Relaxed structures: GeSiO4

Biaxial strain was applied to GeSiO4 in the (001) plane. Positive strain is tensile. The atoms and the rest of the lattice relaxed, so that the only stress is the imposed one.

GeSiO4 (I41md), relaxed in BEEF-vdW (VASP):
{"group": "I4_1md", "cell": {"a": 6.169, "c": 5.608}, "sites": [["Ge", "4a", 0, 0, 0.2498], ["O", "8b", 0, 0.3064, 0.7623], ["O", "8b", 0, 0.3092, 0.2373], ["Si", "4a", 0, 0, 0.7509]]}

GeSiO4 (I41md), -3% biaxial strain in the (001) plane, relaxed in r2SCAN (our DFT code):
{"group": "I4_1md", "cell": {"a": 5.898, "c": 5.648}, "sites": [["Ge", "4a", 0, 0, 0.2502], ["O", "8b", 0, 0.3026, 0.761], ["O", "8b", 0, 0.3065, 0.2385], ["Si", "4a", 0, 0, 0.7508]]}

GeSiO4 (I41md), -3% biaxial strain in the (001) plane, relaxed in PBEsol (our DFT code):
{"group": "I4_1md", "cell": {"a": 5.916, "c": 5.675}, "sites": [["Ge", "4a", 0, 0, 0.2503], ["O", "8b", 0, 0.3028, 0.7613], ["O", "8b", 0, 0.3069, 0.2382], ["Si", "4a", 0, 0, 0.7506]]}

GeSiO4 (I41md), -3% biaxial strain in the (001) plane, relaxed in BEEF-vdW (VASP):
{"group": "I4_1md", "cell": {"a": 5.984, "c": 5.711}, "sites": [["Ge", "4a", 0, 0, 0.2502], ["O", "8b", 0, 0.3033, 0.7618], ["O", "8b", 0, 0.3073, 0.2377], ["Si", "4a", 0, 0, 0.7508]]}

GeSiO4 (I41md), -1.5% biaxial strain in the (001) plane, relaxed in r2SCAN (our DFT code):
{"group": "I4_1md", "cell": {"a": 5.99, "c": 5.593}, "sites": [["Ge", "4a", 0, 0, 0.25], ["O", "8b", 0, 0.3038, 0.7611], ["O", "8b", 0, 0.3071, 0.2385], ["Si", "4a", 0, 0, 0.7508]]}

GeSiO4 (I41md), -1.5% biaxial strain in the (001) plane, relaxed in PBEsol (our DFT code):
{"group": "I4_1md", "cell": {"a": 6.007, "c": 5.618}, "sites": [["Ge", "4a", 0, 0, 0.2501], ["O", "8b", 0, 0.3038, 0.7615], ["O", "8b", 0, 0.3075, 0.2382], ["Si", "4a", 0, 0, 0.7506]]}

GeSiO4 (I41md), -1.5% biaxial strain in the (001) plane, relaxed in BEEF-vdW (VASP):
{"group": "I4_1md", "cell": {"a": 6.076, "c": 5.656}, "sites": [["Ge", "4a", 0, 0, 0.25], ["O", "8b", 0, 0.3047, 0.7621], ["O", "8b", 0, 0.3081, 0.2375], ["Si", "4a", 0, 0, 0.7509]]}

GeSiO4 (I41md), +1.5% biaxial strain in the (001) plane, relaxed in r2SCAN (our DFT code):
{"group": "I4_1md", "cell": {"a": 6.172, "c": 5.501}, "sites": [["Ge", "4a", 0, 0, 0.2497], ["O", "8b", 0, 0.3072, 0.7615], ["O", "8b", 0, 0.3094, 0.2382], ["Si", "4a", 0, 0, 0.7509]]}

GeSiO4 (I41md), +1.5% biaxial strain in the (001) plane, relaxed in PBEsol (our DFT code):
{"group": "I4_1md", "cell": {"a": 6.19, "c": 5.523}, "sites": [["Ge", "4a", 0, 0, 0.2498], ["O", "8b", 0, 0.307, 0.7618], ["O", "8b", 0, 0.3096, 0.2379], ["Si", "4a", 0, 0, 0.7507]]}

GeSiO4 (I41md), +1.5% biaxial strain in the (001) plane, relaxed in BEEF-vdW (VASP):
{"group": "I4_1md", "cell": {"a": 6.261, "c": 5.565}, "sites": [["Ge", "4a", 0, 0, 0.2497], ["O", "8b", 0, 0.3085, 0.7626], ["O", "8b", 0, 0.3107, 0.2371], ["Si", "4a", 0, 0, 0.7508]]}

GeSiO4 (I41md), +3% biaxial strain in the (001) plane, relaxed in r2SCAN (our DFT code):
{"group": "I4_1md", "cell": {"a": 6.263, "c": 5.462}, "sites": [["Ge", "4a", 0, 0, 0.2496], ["O", "8b", 0, 0.3094, 0.7617], ["O", "8b", 0, 0.311, 0.2381], ["Si", "4a", 0, 0, 0.7508]]}

GeSiO4 (I41md), +3% biaxial strain in the (001) plane, relaxed in PBEsol (our DFT code):
{"group": "I4_1md", "cell": {"a": 6.282, "c": 5.484}, "sites": [["Ge", "4a", 0, 0, 0.2497], ["O", "8b", 0, 0.3092, 0.762], ["O", "8b", 0, 0.3111, 0.2377], ["Si", "4a", 0, 0, 0.7507]]}

GeSiO4 (I41md), +3% biaxial strain in the (001) plane, relaxed in BEEF-vdW (VASP):
{"group": "I4_1md", "cell": {"a": 6.354, "c": 5.527}, "sites": [["Ge", "4a", 0, 0, 0.2496], ["O", "8b", 0, 0.3109, 0.7629], ["O", "8b", 0, 0.3125, 0.2369], ["Si", "4a", 0, 0, 0.7508]]}

GeSiO4 (I41md), +3% biaxial strain in the (001) plane, other dimensions held, relaxed in r2SCAN (our DFT code):
{"group": "I4_1md", "cell": {"a": 6.263, "c": 5.544}, "sites": [["Ge", "4a", 0, 0, 0.2496], ["O", "8b", 0, 0.3095, 0.7617], ["O", "8b", 0, 0.3112, 0.238], ["Si", "4a", 0, 0, 0.7509]]}

GeSiO4 (I41md), +3% biaxial strain in the (001) plane, other dimensions held, relaxed in PBEsol (our DFT code):
{"group": "I4_1md", "cell": {"a": 6.282, "c": 5.568}, "sites": [["Ge", "4a", 0, 0, 0.2497], ["O", "8b", 0, 0.3093, 0.7621], ["O", "8b", 0, 0.3113, 0.2377], ["Si", "4a", 0, 0, 0.7508]]}

GeSiO4 (I41md), +3% biaxial strain in the (001) plane, other dimensions held, relaxed in BEEF-vdW (VASP):
{"group": "I4_1md", "cell": {"a": 6.354, "c": 5.608}, "sites": [["Ge", "4a", 0, 0, 0.2496], ["O", "8b", 0, 0.3109, 0.7629], ["O", "8b", 0, 0.3125, 0.2368], ["Si", "4a", 0, 0, 0.7509]]}
